Relaxed structures: HfTiO4

In HfTiO4, every Ti atom was replaced by V or Zr. Each began in the structure of HfTiO4, and the atoms and the lattice relaxed within its symmetry.

HfTiO4 (P-4m2), unstable to distortion according to a learned potential, relaxed in LDA:
{"group": "P-4m2", "cell": {"a": 3.441, "c": 5.063}, "sites": [["Hf", "1a", 0, 0, 0], ["O", "2g", 0, 0.5, 0.1988], ["O", "2g", 0, 0.5, 0.6768], ["Ti", "1c", 0.5, 0.5, 0.5]]}

HfVO4 (P-4m2), spin-polarized, unstable to distortion according to a learned potential, relaxed in LDA:
{"group": "P-4m2", "cell": {"a": 3.416, "c": 4.988}, "sites": [["Hf", "1a", 0, 0, 0], ["O", "2g", 0, 0.5, 0.208], ["O", "2g", 0, 0.5, 0.6805], ["V", "1c", 0.5, 0.5, 0.5]]}

HfZrO4 (P-4m2), relaxed in LDA:
{"group": "P-4m2", "cell": {"a": 3.547, "c": 5.107}, "sites": [["Hf", "1a", 0, 0, 0], ["O", "2g", 0, 0.5, 0.2039], ["O", "2g", 0, 0.5, 0.7066], ["Zr", "1c", 0.5, 0.5, 0.5]]}

HfZrO4 (P-4m2), held on the lattice of HfTiO4, relaxed in LDA:
{"group": "P-4m2", "cell": {"a": 3.441, "c": 5.063}, "sites": [["Hf", "1a", 0, 0, 0], ["O", "2g", 0, 0.5, 0.2149], ["O", "2g", 0, 0.5, 0.7176], ["Zr", "1c", 0.5, 0.5, 0.5]]}
